Relaxed structures: FeNbO4

In FeNbO4, every Fe atom was replaced by Mn, Ni or In. Each began in the structure of FeNbO4, and the atoms and the lattice relaxed within its symmetry.

MnNbO4 (P2/c), spin-polarized, not the ground state, unstable to distortion according to a learned potential, relaxed in PBEsol:
{"group": "P2/c", "cell": {"a": 4.602, "b": 5.595, "c": 4.95, "beta": 90.22}, "sites": [["Mn", "2f", 0.5, 0.3425, 0.75], ["Nb", "2e", 0, 0.1738, 0.25], ["O", "4g", 0.2275, 0.1164, 0.9195], ["O", "4g", 0.2742, 0.3804, 0.4271]]}

NiNbO4 (P2/c), spin-polarized, relaxed in PBEsol:
{"group": "P2/c", "cell": {"a": 4.483, "b": 5.449, "c": 4.978, "beta": 92.58}, "sites": [["Nb", "2e", 0, 0.1808, 0.25], ["Ni", "2f", 0.5, 0.3541, 0.75], ["O", "4g", 0.2328, 0.1157, 0.5861], ["O", "4g", 0.2742, 0.3932, 0.0778]]}

NiNbO4 (P2/c), held on the lattice of FeNbO4, spin-polarized, relaxed in r2SCAN:
{"group": "P2/c", "cell": {"a": 4.663, "b": 5.63, "c": 4.981, "beta": 90.6}, "sites": [["Nb", "2e", 0, 0.1808, 0.25], ["Ni", "2f", 0.5, 0.3529, 0.75], ["O", "4g", 0.2224, 0.1166, 0.5792], ["O", "4g", 0.2765, 0.3846, 0.0728]]}

NiNbO4 (P2/c), held on the lattice of FeNbO4, spin-polarized, relaxed in PBEsol:
{"group": "P2/c", "cell": {"a": 4.65, "b": 5.618, "c": 4.96, "beta": 90.58}, "sites": [["Nb", "2e", 0, 0.1782, 0.25], ["Ni", "2f", 0.5, 0.356, 0.75], ["O", "4g", 0.2234, 0.1182, 0.5817], ["O", "4g", 0.278, 0.3858, 0.0752]]}
